MoWRh4Cu2 (Cmmm)

MoWRh4Cu2 was derived from WRh2Cu (I4/mmm) by replacing 50% of the W by Mo in an ordered pattern.

We optimised the atoms and lattice with plane-wave r2SCAN, keeping the symmetry. For comparison we relaxed it with the hybrid HSE06 and PBEsol.

Computing times, on virtual CPUs of a shared AMD EPYC server
Method | k-points | One run
r2SCAN | 9×9×8 | 1.7 min on 1 CPU
PBEsol | 9×9×8 | 77 s on 1 CPU
r2SCAN+SOC | 9×9×8 | 2.4 min on 2 CPUs
HSE06 | 7×7×7 | 59 s on 6 CPUs
One run is the wall time to compute the 8-atom cell from scratch, at fixed geometry with those k-points, plus any analysis of its bands, orbitals and charges, which differs between methods.

HSE06 tends to make a metal's bands too wide and its moments too large, so a GGA is often nearer to measurement. The density of states is a broadened average over interpolated bands, and can be 20% or more from the value at the Fermi level itself.

data_MoWRh4Cu2
_symmetry_space_group_name_H-M 'Cmmm'
_symmetry_Int_Tables_number 65
_cell_length_a 5.479
_cell_length_b 7.259
_cell_length_c 5.479
_cell_angle_alpha 90
_cell_angle_beta 90
_cell_angle_gamma 90
loop_
_atom_site_label
_atom_site_fract_x
_atom_site_fract_y
_atom_site_fract_z
Cu1 0 0.5 0
Cu2 0 0 0.5
Rh1 0.25 0.25 0.2502
Mo1 0 0 0
W1 0 0.5 0.5

At 0 K, r2SCAN finds no imaginary vibration at the zone centre.

Property | Method and value
Formation energy (eV/atom) | r2SCAN gives −0.151, HSE06 gives −0.194, PBEsol gives −0.144
Volume per atom (Å³) | r2SCAN gives 13.62, HSE06 gives 13.49, PBEsol gives 13.43
Bulk modulus (GPa) | HSE06 gives 277, PBEsol gives 279
Density of states within 0.4 eV of E_F (states/eV per atom) | r2SCAN gives 0.51, HSE06 gives 0.37, PBEsol gives 0.56
Shear modulus (GPa) | HSE06 gives 116, PBEsol gives 114
Debye temperature from elasticity (K) | HSE06 gives 424, PBEsol gives 422

It has no band gap in r2SCAN. It has none in HSE06 either.